Crystal record: Ga4Te3Se3 (P1)

This crystal was derived from Ga2Se3 (Cc) by replacing 50% of the Se by Te in an ordered pattern.

Method
HSE06: hybrid DFT (our DFT code), gave the structure
r2SCAN: meta-GGA DFT (our DFT code), relaxed for itself
PET-OMat-S: machine-learned potential, relaxed for itself

Computing times, on virtual CPUs of a shared AMD EPYC server
Method | k-points | One run
HSE06 (our DFT code) | 3×3×3 | 2.7 min on 2 CPUs
r2SCAN (our DFT code) | 5×5×4 | 4 min on 1 CPU
r2SCAN+D3(BJ)-ATM (our DFT code) | 5×5×4 | 3 min on 1 CPU
OFR2 (VASP) | 5×5×4 | not given
DD-RSH-CAM (VASP) | 3×3×3 | not given
PET-OMat-S | n/a | under 1 s on 1 CPU
One run is the wall time to compute the 10-atom cell from scratch, at fixed geometry with those k-points, plus any analysis of its bands, orbitals and charges, which differs between methods. One run of DD-RSH-CAM (VASP) leaves out the run for its permittivity. Semilocal runs correct the energies, forces and stresses of HSE06 (our DFT code) for a coarse k-mesh, and a single run's time leaves them out.

Spin-orbit coupling is left out of the properties listed below, though the crystal holds Te. The HSE06 k-mesh is coarse, which can put its gap about 0.05 eV off.

Structure
The crystal is triclinic (P1). Its primitive cell in JSON:
{"lattice_angstrom": [[3.5682, -6.1606, 0.0096], [3.489, 6.1152, 0.012], [-2.1743, 0.0152, 6.7214]], "species": ["Ga", "Ga", "Ga", "Ga", "Se", "Se", "Se", "Te", "Te", "Te"], "fractional": [[0.9273, 0.0922, 0.0055], [0.0986, 0.9221, 0.49], [0.7046, 0.215, 0.497], [0.2101, 0.7136, 0.9998], [0.4449, 0.272, 0.6262], [0.2676, 0.4521, 0.1338], [0.9365, 0.7813, 0.1246], [0.5945, 0.1217, 0.1052], [0.1181, 0.5886, 0.6075], [0.7573, 0.901, 0.6153]]}

Properties
Method | Band gap (eV) | Formation energy (eV/atom) | Volume per atom (Å³) | Bulk modulus (GPa)
HSE06 | 2.05 | −0.558 | 29.14 | n/a
r2SCAN | 1.60 | −0.548 | 28.94 | n/a
PET-OMat-S | n/a | −0.452 | 30.02 | 22

In HSE06 the gap is direct. Local-orbital LDA in the program SIESTA disagrees on the band gap, giving 0.91 eV. LDA in the program VASP disagrees on the band gap, giving 0.98 eV.

Stability
At 0 K, HSE06 finds no imaginary vibration at the zone centre. Its HSE06 energy of mixing from Ga2Se3 and Ga2Te3 in the Cc structure is +4 meV/atom.